Crystal record: Ta2MoO8 (Cmmm)

The starting structure is that of V2MoO8 (C2/m), with V replaced by Ta.

The geometry is from PBE (VASP, 520 eV cutoff) under symmetry constraints. Values from the machine-learned potential PET-OMAD-S follow a separate relaxation.

Computing times, on virtual CPUs of a shared server
Method | k-points | One run
PBE (VASP) | 8×9×8 | 2.4 min on 4 CPUs
r2SCAN+rVV10 (VASP) | 8×9×8 | 3.7 min on 8 CPUs
PET-OMAD-S | n/a | under 1 s on 1 CPU
One run is the wall time to compute the 11-atom cell from scratch, at fixed geometry with those k-points, plus any analysis of its bands, orbitals and charges, which differs between methods.

A machine-learned potential finds that this structure, once disturbed, distorts and gains at least 28 meV per atom. The density of states is a broadened average over interpolated bands, and can be 20% or more from the value at the Fermi level itself. The orbitals' densities at the program's own Fermi level add up to more than the PBE density of states. Two such values in three are over 10% too low, and some by half.

The crystal is orthorhombic (Cmmm). Its primitive cell in POSCAR format:
Ta2MoO8
1.0
0 3.8284 0
-0.0048 0 3.873
10.4444 -1.9142 0.0128
O Mo Ta
8 1 2
Direct
0.5 0.5 0
0 0 0
0.1831 0 0.3663
0.8169 0 0.6337
0.0916 0.5 0.1831
0.9084 0.5 0.8169
0.2898 0.5 0.5797
0.7102 0.5 0.4203
0 0.5 0
0.1831 0.5 0.3661
0.8169 0.5 0.6339

At 0 K, PET-OMAD-S finds it unstable, with imaginary vibration at the zone centre (down to 354i cm⁻¹).

Property | PBE | PET-OMAD-S
Formation energy (eV/atom) | −2.503 | n/a
Volume per atom (Å³) | 14.08 | 13.74
Bulk modulus (GPa) | n/a | 221
Density of states within 0.4 eV of E_F (states/eV per atom) | 0.05 | n/a

It has no band gap in PBE, and the states at the Fermi level are mainly O p and Mo d.